Computed properties of CsK3NiO4 (Cm)

CsK3NiO4 was modelled from Rb4NiO4 (C2/m) by replacing Rb by Cs, then replacing 75% of the Cs by K in an ordered pattern.

Structure relaxed by HSE06 in the program VASP. Relaxed separately: r2SCAN (VASP) and the machine-learned potential PET-OMat-S.

Computing times, on virtual CPUs of a shared Intel Xeon server
Method | k-points | One run
HSE06 (VASP) | 3×3×2 | 7.7 min on 16 CPUs
r2SCAN (VASP) | 6×6×5 | 3.9 min on 16 CPUs
PET-OMat-S | n/a | under 1 s on 1 CPU
One run is the wall time to compute the 9-atom cell from scratch, at fixed geometry with those k-points, plus any analysis of its bands, orbitals and charges, which differs between methods. Semilocal runs correct the energies, forces and stresses of HSE06 (VASP) for a coarse k-mesh, and a single run's time leaves them out.

The HSE06 k-mesh is coarse, which can put its gap about 0.1 eV off. Bulk CsK3NiO4 was computed with parallel spins. At its relaxed geometry under PBEsol, one antiparallel start ends about 20 meV per magnetic atom higher, and no other order was tried. That test may not hold for HSE06, which finds much larger moments.

The crystal is monoclinic (Cm). Its primitive cell in extended XYZ format, in Å:
9
Lattice="4.5821 -3.155 -0.0792 4.5821 3.155 -0.0792 -1.7856 0 6.1904" pbc="T T T"
O 5.149 -1.9 1.056
O 2.087 1.875 5.041
O 2.087 -1.875 5.041
O 5.149 1.9 1.056
Ni 9.129 0 -0.15
K 0.914 0 3.532
K 3.2 0 0.683
K 4.135 0 5.304
Cs 6.827 0 2.407

Property | HSE06 | r2SCAN | PET-OMat-S
Band gap (eV) | 1.51 | 0.24 | n/a
Formation energy (eV/atom) | −1.059 | −1.249 | n/a
Spin moment per atom (μB) | 0.22 | 0.22 | n/a
Volume per atom (Å³) | 19.79 | 19.29 | 20.83
Bulk modulus (GPa) | n/a | n/a | 19

In HSE06 the valence edge is mainly O p. PBEsol+DMFT in the program w2dynamics has no result, as its Monte Carlo chains stayed in different states.

At 0 K, PET-OMat-S finds no imaginary vibration in a supercell of 72 atoms. Its HSE06 energy of mixing from Cs4NiO4 and K4NiO4 in the C2/m structure is +11 meV/atom.